Relaxed structures: HfTaNbWC4

A uniaxial stress strained HfTaNbWC4 along [001]. Positive strain is tensile. Indices refer to the conventional cell of the ordered crystal (Cm). The atoms and the rest of the lattice relaxed, so that the only stress is the imposed one.

HfTaNbWC4 (Cm), -0.5% uniaxial strain along [001], relaxed in r2SCAN:
{"group": "Cm", "cell": {"a": 10.513, "b": 3.168, "c": 5.458, "beta": 99.94}, "sites": [["C", "2a", 0.1229, 0, 0.3757], ["C", "2a", 0.1236, 0.5, 0.8734], ["C", "2a", 0.3746, 0.5, 0.634], ["C", "2a", 0.3791, 0, 0.1165], ["Hf", "2a", 0.2509, 0.5, 0.2471], ["Nb", "2a", 0.4995, 0, 0.5056], ["Ta", "2a", 0.2479, 0, 0.7448], ["W", "2a", 0.0015, 0, 0.0029]]}

HfTaNbWC4 (Cm), -0.5% uniaxial strain along [001], relaxed in PBEsol:
{"group": "Cm", "cell": {"a": 10.451, "b": 3.149, "c": 5.426, "beta": 99.92}, "sites": [["C", "2a", 0.1225, 0, 0.3751], ["C", "2a", 0.1233, 0.5, 0.8736], ["C", "2a", 0.375, 0.5, 0.6341], ["C", "2a", 0.3794, 0, 0.1169], ["Hf", "2a", 0.2511, 0.5, 0.2477], ["Nb", "2a", 0.4994, 0, 0.5048], ["Ta", "2a", 0.2476, 0, 0.7452], ["W", "2a", 0.0018, 0, 0.0026]]}

HfTaNbWC4 (Cm), -0.5% uniaxial strain along [001], relaxed in HSE06:
{"group": "Cm", "cell": {"a": 10.473, "b": 3.155, "c": 5.439, "beta": 99.95}, "sites": [["C", "2a", 0.1223, 0, 0.3764], ["C", "2a", 0.1233, 0.5, 0.8725], ["C", "2a", 0.375, 0.5, 0.6339], ["C", "2a", 0.3796, 0, 0.1169], ["Hf", "2a", 0.2508, 0.5, 0.2474], ["Nb", "2a", 0.4993, 0, 0.5053], ["Ta", "2a", 0.2482, 0, 0.7452], ["W", "2a", 0.0015, 0, 0.0023]]}

HfTaNbWC4 (Cm), -1% uniaxial strain along [001], relaxed in r2SCAN:
{"group": "Cm", "cell": {"a": 10.523, "b": 3.171, "c": 5.431, "beta": 99.8}, "sites": [["C", "2a", 0.123, 0, 0.3756], ["C", "2a", 0.1236, 0.5, 0.8735], ["C", "2a", 0.3746, 0.5, 0.634], ["C", "2a", 0.3791, 0, 0.1166], ["Hf", "2a", 0.251, 0.5, 0.2471], ["Nb", "2a", 0.4994, 0, 0.5053], ["Ta", "2a", 0.2477, 0, 0.7445], ["W", "2a", 0.0016, 0, 0.0033]]}

HfTaNbWC4 (Cm), -1% uniaxial strain along [001], relaxed in PBEsol:
{"group": "Cm", "cell": {"a": 10.462, "b": 3.153, "c": 5.398, "beta": 99.77}, "sites": [["C", "2a", 0.1225, 0, 0.3751], ["C", "2a", 0.1233, 0.5, 0.8736], ["C", "2a", 0.375, 0.5, 0.6341], ["C", "2a", 0.3794, 0, 0.117], ["Hf", "2a", 0.2511, 0.5, 0.2477], ["Nb", "2a", 0.4993, 0, 0.5046], ["Ta", "2a", 0.2475, 0, 0.7451], ["W", "2a", 0.0019, 0, 0.0028]]}

HfTaNbWC4 (Cm), -1% uniaxial strain along [001], relaxed in HSE06:
{"group": "Cm", "cell": {"a": 10.483, "b": 3.158, "c": 5.411, "beta": 99.81}, "sites": [["C", "2a", 0.1223, 0, 0.3763], ["C", "2a", 0.1232, 0.5, 0.8726], ["C", "2a", 0.3751, 0.5, 0.6339], ["C", "2a", 0.3796, 0, 0.117], ["Hf", "2a", 0.2509, 0.5, 0.2474], ["Nb", "2a", 0.4993, 0, 0.5051], ["Ta", "2a", 0.248, 0, 0.7449], ["W", "2a", 0.0017, 0, 0.0028]]}

HfTaNbWC4 (Cm), -1.5% uniaxial strain along [001], relaxed in r2SCAN:
{"group": "Cm", "cell": {"a": 10.533, "b": 3.175, "c": 5.404, "beta": 99.67}, "sites": [["C", "2a", 0.123, 0, 0.3755], ["C", "2a", 0.1235, 0.5, 0.8735], ["C", "2a", 0.3746, 0.5, 0.634], ["C", "2a", 0.3791, 0, 0.1167], ["Hf", "2a", 0.2512, 0.5, 0.2471], ["Nb", "2a", 0.4993, 0, 0.5051], ["Ta", "2a", 0.2475, 0, 0.7443], ["W", "2a", 0.0018, 0, 0.0036]]}

HfTaNbWC4 (Cm), -1.5% uniaxial strain along [001], relaxed in PBEsol:
{"group": "Cm", "cell": {"a": 10.472, "b": 3.156, "c": 5.371, "beta": 99.62}, "sites": [["C", "2a", 0.1226, 0, 0.375], ["C", "2a", 0.1232, 0.5, 0.8737], ["C", "2a", 0.3751, 0.5, 0.6341], ["C", "2a", 0.3794, 0, 0.117], ["Hf", "2a", 0.2512, 0.5, 0.2478], ["Nb", "2a", 0.4992, 0, 0.5044], ["Ta", "2a", 0.2473, 0, 0.745], ["W", "2a", 0.002, 0, 0.003]]}

HfTaNbWC4 (Cm), -1.5% uniaxial strain along [001], relaxed in HSE06:
{"group": "Cm", "cell": {"a": 10.492, "b": 3.161, "c": 5.384, "beta": 99.68}, "sites": [["C", "2a", 0.1224, 0, 0.3762], ["C", "2a", 0.1232, 0.5, 0.8726], ["C", "2a", 0.3751, 0.5, 0.634], ["C", "2a", 0.3796, 0, 0.1171], ["Hf", "2a", 0.251, 0.5, 0.2474], ["Nb", "2a", 0.4992, 0, 0.5049], ["Ta", "2a", 0.2477, 0, 0.7447], ["W", "2a", 0.0018, 0, 0.0031]]}

HfTaNbWC4 (Cm), -1.5% uniaxial strain along [001], other dimensions held, relaxed in r2SCAN:
{"group": "Cm", "cell": {"a": 10.498, "b": 3.165, "c": 5.404, "beta": 99.91}, "sites": [["C", "2a", 0.123, 0, 0.3755], ["C", "2a", 0.1236, 0.5, 0.8735], ["C", "2a", 0.3747, 0.5, 0.634], ["C", "2a", 0.379, 0, 0.1168], ["Hf", "2a", 0.2511, 0.5, 0.2474], ["Nb", "2a", 0.4993, 0, 0.5048], ["Ta", "2a", 0.2478, 0, 0.7448], ["W", "2a", 0.0017, 0, 0.0032]]}

HfTaNbWC4 (Cm), -1.5% uniaxial strain along [001], other dimensions held, relaxed in PBEsol:
{"group": "Cm", "cell": {"a": 10.437, "b": 3.146, "c": 5.371, "beta": 99.91}, "sites": [["C", "2a", 0.1225, 0, 0.375], ["C", "2a", 0.1233, 0.5, 0.8737], ["C", "2a", 0.3751, 0.5, 0.634], ["C", "2a", 0.3793, 0, 0.1171], ["Hf", "2a", 0.2511, 0.5, 0.248], ["Nb", "2a", 0.4993, 0, 0.5042], ["Ta", "2a", 0.2477, 0, 0.7454], ["W", "2a", 0.0018, 0, 0.0027]]}

HfTaNbWC4 (Cm), -1.5% uniaxial strain along [001], other dimensions held, relaxed in HSE06:
{"group": "Cm", "cell": {"a": 10.459, "b": 3.152, "c": 5.384, "beta": 99.92}, "sites": [["C", "2a", 0.1223, 0, 0.3762], ["C", "2a", 0.1232, 0.5, 0.8726], ["C", "2a", 0.3751, 0.5, 0.6339], ["C", "2a", 0.3795, 0, 0.1172], ["Hf", "2a", 0.251, 0.5, 0.2477], ["Nb", "2a", 0.4991, 0, 0.5046], ["Ta", "2a", 0.248, 0, 0.7451], ["W", "2a", 0.0017, 0, 0.0028]]}
